Relaxed structures: CaIrO3

In CaIrO3, a fraction x of the Ca atoms was replaced by Sr. Every composition used one cell of 10 atoms with 2 of these sites, and the atoms and the lattice relaxed.

CaIrO3 (Cmcm), spin-polarized, relaxed in LAK (VASP):
{"group": "Cmcm", "cell": {"a": 3.206, "b": 9.953, "c": 7.358}, "sites": [["Ca", "4c", 0, 0.2513, 0.25], ["Ir", "4b", 0, 0.5, 0], ["O", "4c", 0, 0.4196, 0.75], ["O", "8f", 0, 0.1257, 0.5508]]}

SrCaIr2O6 (Amm2), spin-polarized, relaxed in LAK (VASP) (doubtful):
{"group": "Amm2", "cell": {"a": 7.465, "b": 3.241, "c": 10.142}, "sites": [["Ca", "2a", 0, 0, 0.2489], ["Ir", "4c", 0.2452, 0, 0.4991], ["O", "2a", 0, 0, 0.5784], ["O", "2b", 0.5, 0, 0.4309], ["O", "4c", 0.1946, 0, 0.8764], ["O", "4c", 0.2899, 0, 0.1221], ["Sr", "2b", 0.5, 0, 0.7465]]}

SrIrO3 (Cmcm), spin-polarized, relaxed in PBE (Quantum ESPRESSO):
{"group": "Cmcm", "cell": {"a": 3.271, "b": 10.253, "c": 7.515}, "sites": [["Ir", "4b", 0, 0.5, 0], ["O", "4c", 0, 0.4336, 0.75], ["O", "8f", 0, 0.1196, 0.5449], ["Sr", "4c", 0, 0.2514, 0.25]]}

SrIrO3 (Cmcm), spin-polarized, relaxed in LAK (VASP) (doubtful):
{"group": "Cmcm", "cell": {"a": 3.271, "b": 10.363, "c": 7.55}, "sites": [["Ir", "4b", 0, 0.5, 0], ["O", "4c", 0, 0.4314, 0.75], ["O", "8f", 0, 0.1196, 0.5458], ["Sr", "4c", 0, 0.2518, 0.25]]}
